Hf4Ni3As6P2 (P-4m2)

The starting structure is that of Hf4Ni3As8 (P-4m2), with the As on one of its sites replaced by P.

VASP relaxed the atoms and the lattice in PBE, with PBE PAW potentials (P, Ni_pv, As, Hf_pv), a 520 eV cutoff, Gaussian smearing of 0.1 eV and 7×7×2 k-points along the computed cell's own vectors. The spins are collinear and spin–orbit coupling is left out, so no moment has an orbital part. An atom's moment is the part within a sphere round it, so the atoms' moments needn't add up to the cell's.

Computing times, on virtual CPUs of a shared Intel Xeon server
Method | k-points | Work | Runs | Total CPU time
PBE (VASP) | 7×7×2 | 1 cell of 15 atoms, relaxed | 5 | 2.6 h
A total includes any relaxation, mostly from another method's geometry, and further runs for band edges, spin states, other properties or references, whose cells and meshes can differ.

The PBE formation energy is against the pure elements, each relaxed by the same method, and has no fitted corrections. In a test on known compounds, such values lay typically 0.05 eV per atom from measured enthalpies, and over 0.18 in one case of ten. It doesn't show whether the crystal is stable against other compounds.

The crystal is tetragonal (P-4m2). Its 15-atom cell in JSON:
{"lattice_angstrom": [[3.7484, 0.0, 0.0], [0.0, 3.7484, 0.0], [0.0, 0.0, 17.5619]], "species": ["P", "P", "Ni", "Ni", "Ni", "As", "As", "As", "As", "As", "As", "Hf", "Hf", "Hf", "Hf"], "fractional": [[0.0, 0.0, 0.7544], [0.0, 0.0, 0.2456], [0.0, 0.0, 0.5], [0.5, 0.5, 0.0], [0.5, 0.5, 0.5], [0.5, 0.0, 0.9251], [0.5, 0.0, 0.4155], [0.0, 0.5, 0.0749], [0.0, 0.5, 0.5845], [0.5, 0.5, 0.7544], [0.5, 0.5, 0.2456], [0.5, 0.0, 0.1279], [0.5, 0.0, 0.6366], [0.0, 0.5, 0.8721], [0.0, 0.5, 0.3634]]}

Spin moments in μB, in the same order of atoms:
PBE: 0.00 0.00 0.00 0.00 0.00 0.00 0.00 0.00 0.00 0.00 0.00 0.00 0.00 0.00 0.00

Net spin moment of the 15-atom cell: PBE gives 0.00 μB
Formation energy: PBE gives −0.697 eV/atom
Volume: PBE gives 16.45 Å³ per atom

In PBE the state given has no atom with a moment of 0.1 μB or more, and no gap or one of under 0.1 eV. Its spins started with sizes of 1.5 μB on Ni. The crystal was first relaxed from a start with parallel spins, and two other patterns of signs were then tried at that geometry. Both ended with much the same moments as the first. An order that wasn't tried may lie lower. The relaxation kept the symmetry of the atoms and their starting spins. Any distortions of under 0.02 Å were then averaged out.